Relaxed structures: Co3Cu2

Biaxial strain was applied to Co3Cu2 in the (100) plane. Positive strain is tensile. Indices refer to the conventional cell of the ordered crystal (C2/m). On the cubic axes of the simpler crystal in which Co and Cu aren't told apart, (100) is of the type {310}. The atoms and the rest of the lattice relaxed, so that the only stress is the imposed one.

Co3Cu2 (C2/m), spin-polarized, relaxed in AM05 (SIESTA):
{"group": "C2/m", "cell": {"a": 7.795, "b": 3.481, "c": 5.52, "beta": 134.61}, "sites": [["Co", "2d", 0, 0.5, 0.5], ["Co", "4i", 0.1073, 0, 0.31], ["Cu", "4i", 0.2, 0.5, 0.0983]]}

Co3Cu2 (C2/m), -0.8% biaxial strain in the (100) plane, spin-polarized, relaxed in PBEsol (GPAW):
{"group": "C2/m", "cell": {"a": 7.834, "b": 3.469, "c": 5.516, "beta": 133.94}, "sites": [["Co", "2d", 0, 0.5, 0.5], ["Co", "4i", 0.1082, 0, 0.3121], ["Cu", "4i", 0.1998, 0.5, 0.0978]]}

Co3Cu2 (C2/m), -0.8% biaxial strain in the (100) plane, spin-polarized, relaxed in AM05 (SIESTA):
{"group": "C2/m", "cell": {"a": 7.783, "b": 3.453, "c": 5.478, "beta": 133.88}, "sites": [["Co", "2d", 0, 0.5, 0.5], ["Co", "4i", 0.1066, 0, 0.3098], ["Cu", "4i", 0.2001, 0.5, 0.0983]]}

Co3Cu2 (C2/m), +0.8% biaxial strain in the (100) plane, spin-polarized, relaxed in PBEsol (GPAW):
{"group": "C2/m", "cell": {"a": 7.874, "b": 3.525, "c": 5.531, "beta": 134.61}, "sites": [["Co", "2c", 0, 0, 0.5], ["Co", "4i", 0.2038, 0, 0.3132], ["Cu", "4i", 0.1021, 0.5, 0.9025]]}

Co3Cu2 (C2/m), +0.8% biaxial strain in the (100) plane, spin-polarized, relaxed in AM05 (SIESTA):
{"group": "C2/m", "cell": {"a": 7.816, "b": 3.509, "c": 5.489, "beta": 134.58}, "sites": [["Co", "2c", 0, 0, 0.5], ["Co", "4i", 0.2026, 0, 0.0947], ["Cu", "4i", 0.1016, 0.5, 0.3015]]}

Co3Cu2 (C2/m), +1.6% biaxial strain in the (100) plane, spin-polarized, relaxed in PBEsol (GPAW):
{"group": "C2/m", "cell": {"a": 7.835, "b": 3.553, "c": 5.475, "beta": 133.85}, "sites": [["Co", "2c", 0, 0, 0.5], ["Co", "4i", 0.2036, 0, 0.0936], ["Cu", "4i", 0.1021, 0.5, 0.3017]]}

Co3Cu2 (C2/m), +1.6% biaxial strain in the (100) plane, spin-polarized, relaxed in AM05 (SIESTA):
{"group": "C2/m", "cell": {"a": 7.774, "b": 3.537, "c": 5.437, "beta": 133.81}, "sites": [["Co", "2c", 0, 0, 0.5], ["Co", "4i", 0.2024, 0, 0.0942], ["Cu", "4i", 0.1016, 0.5, 0.3014]]}

Co3Cu2 (C2/m), +1.6% biaxial strain in the (100) plane, other dimensions held, spin-polarized, relaxed in PBEsol (GPAW):
{"group": "C2/m", "cell": {"a": 7.914, "b": 3.553, "c": 5.586, "beta": 134.45}, "sites": [["Co", "2c", 0, 0, 0.5], ["Co", "4i", 0.2047, 0, 0.3151], ["Cu", "4i", 0.1022, 0.5, 0.9028]]}

Co3Cu2 (C2/m), +1.6% biaxial strain in the (100) plane, other dimensions held, spin-polarized, relaxed in AM05 (SIESTA):
{"group": "C2/m", "cell": {"a": 7.857, "b": 3.537, "c": 5.548, "beta": 134.43}, "sites": [["Co", "2c", 0, 0, 0.5], ["Co", "4i", 0.2039, 0, 0.3127], ["Cu", "4i", 0.1017, 0.5, 0.9019]]}
